Computed properties of GeZnSnO4 (Imma)

GeZnSnO4 was modelled from CdZnSiO4 (Imma; itself made from ZnAl2O4 by substitution) by replacing Si by Sn, then replacing Cd by Ge.

Method
VASP relaxed the cell in PBEsol, with PBE PAW potentials (O, Zn, Ge_d, Sn_d), a 520 eV cutoff, Gaussian smearing of 0.02 eV. That geometry also served for the hybrid HSE06@PBE (GPAW). A copy was also relaxed with the machine-learned potential SevenNet-0.

Computing times, on virtual CPUs of a shared server
Method | k-points | One run
PBEsol (VASP) | 6×6×6 | not given
HSE06@PBE (GPAW) | 3×3×3 | 6.1 min on 4 CPUs
SevenNet-0 | n/a | under 1 s on 1 CPU
One run is the wall time to compute the 14-atom cell from scratch, at fixed geometry with those k-points, plus any analysis of its bands, orbitals and charges, which differs between methods.

A machine-learned potential finds that this structure, once disturbed, distorts and gains at least 18 meV per atom. The HSE06@PBE k-mesh misses a band edge, which was reached by a step of 0.27 eV along the PBEsol bands.

Structure
The crystal is orthorhombic, Imma (No. 74), with a = 6.124 Å, b = 6.452 Å, c = 9.098 Å. Its sites are O 8i (0.268, 1/4, 0.004), 8h (0, 0.004, 0.274); Sn 4b (0, 0, 1/2); Zn 4e (0, 1/4, 0.144); Ge 4d (1/4, 1/4, 3/4).

Properties
Property | Method and value
Band gap (eV) | PBEsol gives 0.52, HSE06@PBE gives 1.47
Formation energy (eV/atom) | PBEsol gives −1.322, SevenNet-0 gives −1.262
Volume per atom (Å³) | PBEsol gives 12.84, SevenNet-0 gives 13.39
Bulk modulus (GPa) | SevenNet-0 gives 117
Harmonic-mean electron mass (m_e) | PBEsol gives 0.966
Harmonic-mean hole mass (m_e) | PBEsol gives 1.38

In PBEsol the gap is indirect; the valence edge is mainly O p and Ge s; the conduction edge is mainly O p and Sn s.

Stability
At 0 K, SevenNet-0 finds it unstable, with imaginary vibration at the zone centre (down to 230i cm⁻¹).